Relaxed structures: CdMnSSe

Shear strain was applied to CdMnSSe between [010] and [001]. The strain is the decrease of the right angle between them, in hundredths of a radian. Indices refer to the conventional cell of the ordered crystal (Cm). Only the atoms relaxed in the strained cells.

CdMnSSe (Cm), spin-polarized, relaxed in PBEsol (VASP):
{"group": "Cm", "cell": {"a": 6.996, "b": 4.111, "c": 6.713, "beta": 90.77}, "sites": [["Cd", "2a", 0.1687, 0.5, 0.9949], ["Mn", "2a", 0.4978, 0.5, 0.5095], ["S", "2a", 0.003, 0, 0.8599], ["Se", "2a", 0.1639, 0.5, 0.3874]]}

CdMnSSe (Cm), +1.2% shear strain between [010] and [001], spin-polarized, relaxed in PBEsol (VASP):
8
Lattice="-4.1116 -0.0247 0 0.0006 0.0937 -6.9957 2.0158 -6.6538 -3.4974" pbc="T T T"
Cd -2.086 -6.582 -8.175
Se -2.079 -2.504 -8.142
S -0.036 -5.679 -7.016
Mn -0.019 -3.327 -6.98
Cd -0.031 -6.616 -4.677
Se -0.023 -2.538 -4.644
S -2.092 -5.738 -3.518
Mn -2.075 -3.386 -3.483

CdMnSSe (Cm), +2.4% shear strain between [010] and [001], spin-polarized, relaxed in PBEsol (VASP):
8
Lattice="-4.1116 -0.0493 0 0.0011 0.0937 -6.9957 1.9758 -6.6414 -3.4974" pbc="T T T"
Cd -2.115 -6.594 -8.174
Se -2.103 -2.516 -8.144
S -0.07 -5.679 -7.015
Mn -0.04 -3.327 -6.982
Cd -0.06 -6.616 -4.676
Se -0.048 -2.538 -4.646
S -2.126 -5.75 -3.517
Mn -2.097 -3.398 -3.484

CdMnSSe (Cm), +3.6% shear strain between [010] and [001], spin-polarized, relaxed in PBEsol (VASP):
8
Lattice="-4.1116 -0.074 0 0.0017 0.0937 -6.9957 1.9358 -6.6291 -3.4974" pbc="T T T"
Cd -2.145 -6.607 -8.171
Se -2.126 -2.528 -8.146
S -0.105 -5.679 -7.012
Mn -0.061 -3.326 -6.984
Cd -0.09 -6.617 -4.673
Se -0.072 -2.538 -4.648
S -2.161 -5.763 -3.514
Mn -2.117 -3.41 -3.486
